Relaxed structures: Ge2Sb4Se3Te5

One point defect at a time was put into a sheet of Ge2Sb4Se3Te5: Te vacancy (site 1 of 5); Sb vacancy (site 2 of 4). The perfect cell has 28 atoms. Its lattice was held, and the atoms relaxed.

A sheet of Ge2Sb4Se3Te5, relaxed in PBEsol (VASP):
28
Lattice="7.0979 4.0995 0 -7.0979 4.0995 0 0 0 23.9348" pbc="T T F"
Te -3.537 2.05 6.532
Te -3.537 6.149 6.532
Te -0.032 4.1 6.706
Te 7.066 4.1 6.706
Sb -4.68 4.1 8.321
Sb 2.418 4.1 8.321
Sb -1.258 2.05 8.453
Sb -1.258 6.149 8.453
Te 1.189 2.05 10.306
Se -2.373 4.1 10.321
Se 4.725 4.1 10.321
Te 1.189 6.149 10.306
Sb -3.487 2.05 12.225
Sb -3.487 6.149 12.225
Sb -0.051 4.1 12.285
Sb 7.047 4.1 12.285
Te -4.72 4.1 13.989
Te 2.378 4.1 13.989
Te -1.185 2.05 14.103
Te -1.185 6.149 14.103
Ge 1.185 2.05 16.169
Ge -2.357 4.1 16.184
Ge 4.741 4.1 16.184
Ge 1.185 6.149 16.169
Se 3.542 2.05 17.339
Se 3.542 6.149 17.339
Se -7.079 4.1 17.353
Se 0.019 4.1 17.353

A neutral Te vacancy (site 1 of 5) in a sheet of Ge2Sb4Se3Te5, 28-atom cell, relaxed in PBEsol (VASP):
27
Lattice="7.0979 4.0995 0 -7.0979 4.0995 0 0 0 23.9348" pbc="T T F"
Te -3.479 6.149 6.523
Te -3.519 2.05 6.613
Te -0.075 4.104 6.734
Te 7.023 4.095 6.734
Sb -4.701 4.134 8.291
Sb 2.397 4.065 8.291
Sb -1.216 2.05 8.523
Sb -1.263 6.149 8.535
Se -2.384 4.112 10.321
Se 4.714 4.087 10.321
Te 1.217 6.149 10.283
Te 1.204 2.05 10.5
Sb -0.136 4.197 12.226
Sb -0.136 8.101 12.226
Sb -3.504 2.05 12.348
Sb -3.233 6.149 12.274
Te -4.729 4.139 13.954
Te 2.369 4.06 13.954
Te -1.149 2.05 14.058
Ge -2.404 4.055 16.13
Ge 4.694 4.144 16.13
Ge 1.235 6.149 16.106
Ge 1.179 2.05 16.163
Se 3.536 2.05 17.293
Se -7.089 4.093 17.29
Se 0.009 4.106 17.29
Se 3.527 6.149 17.378

A neutral Sb vacancy (site 2 of 4) in a sheet of Ge2Sb4Se3Te5, 28-atom cell, relaxed in PBEsol (VASP):
27
Lattice="7.0979 4.0995 0 -7.0979 4.0995 0 0 0 23.9348" pbc="T T F"
Te -3.658 2.172 6.738
Te -0.061 4.1 6.736
Te -3.658 6.027 6.738
Te 7.061 4.1 6.804
Sb 2.363 4.1 8.394
Sb -1.282 2.067 8.498
Sb -1.282 6.132 8.498
Sb -4.805 4.1 8.732
Se -2.432 4.1 10.291
Se 4.711 4.1 10.311
Te 1.087 2.223 10.459
Te 1.087 5.976 10.459
Sb -3.443 2.021 12.249
Sb -3.443 6.179 12.249
Sb 7.052 4.1 12.312
Te -1.089 2.159 14.006
Te -4.69 4.1 13.991
Te 2.384 4.1 13.965
Te -1.089 6.04 14.006
Ge 4.783 4.1 15.702
Ge 1.255 2.019 16.097
Ge -2.315 4.1 16.1
Ge 1.255 6.18 16.097
Se -3.496 2.067 17.197
Se -7.012 4.1 17.209
Se -3.496 6.132 17.197
Se 0.06 4.1 17.274
